Trigonal BaScCoO6 from first principles

This crystal was built from BaScIrO6 (P312) by replacing Ir by Co.

r2SCAN: meta-GGA DFT (VASP), gave the structure
PBEsol: plane-wave DFT (GPAW), relaxed for itself
PBEsol+SOC: plane-wave DFT (VASP), at the r2SCAN geometry

Computing times, on virtual CPUs of a shared Intel Xeon server
Method | k-points | One run
r2SCAN (VASP) | 7×7×6 | not given
PBEsol (GPAW) | 7×7×6 | 1.9 min on 8 CPUs
PBEsol+SOC (VASP) | 7×7×6 | not given
PBEsol+DMFT (w2dynamics) | 8×8×8 | not given
One run is the wall time to compute the 9-atom cell from scratch, at fixed geometry with those k-points, plus any analysis of its bands, orbitals and charges, which differs between methods. DMFT's k-points and times are for primitive cells, which can have fewer atoms, and one run covers its bands and all the iterations of its loop.

A machine-learned potential finds that this structure, once disturbed, distorts and gains at least 103 meV per atom. r2SCAN often misses the gap of magnetic compounds like this one. The density of states is a broadened average over interpolated bands, and can be 20% or more from the value at the Fermi level itself. The spins were started parallel, and another order may lie lower.

data_BaScCoO6
_symmetry_space_group_name_H-M 'P312'
_symmetry_Int_Tables_number 149
_cell_length_a 5.262
_cell_length_b 5.262
_cell_length_c 5.58
_cell_angle_alpha 90
_cell_angle_beta 90
_cell_angle_gamma 120
loop_
_atom_site_label
_atom_site_fract_x
_atom_site_fract_y
_atom_site_fract_z
O1 0.633 0.0375 0.3088
Sc1 0.3333 0.6667 0.5
Ba1 0 0 0
Co1 0.6667 0.3333 0.5

Formation energy (eV/atom): r2SCAN gives −1.865, PBEsol gives −1.702
Spin moment per atom (μB): r2SCAN gives 0.44, PBEsol gives 0.44, PBEsol+SOC gives 0.44
Volume per atom (Å³): r2SCAN gives 14.87, PBEsol gives 14.62
Density of states at E_F (states/eV per atom): r2SCAN gives 0.54, PBEsol gives 0.58, PBEsol+SOC gives 0.63

It has no band gap in r2SCAN, and the states at the Fermi level are mainly O p. The hybrid HSE06 in the program VASP has no result, as it failed a test of convergence. Dynamical mean-field theory (PBEsol+DMFT in w2dynamics; U = 8.1 eV and J = 0.88 eV on Co d; a static U of 8 eV on O p) describes the paramagnet at 600 K. Such results depend on U and J, and some true Mott insulators stay metals. The paramagnet is a metal whose carriers scatter off the localised d electrons of Co, so no mass enhancement is given. It has unscreened d moments of up to 2.0 μB.

At 0 K, the machine-learned potential MACE-MPA-0 finds it unstable, with imaginary vibration at the zone centre (down to 54i cm⁻¹).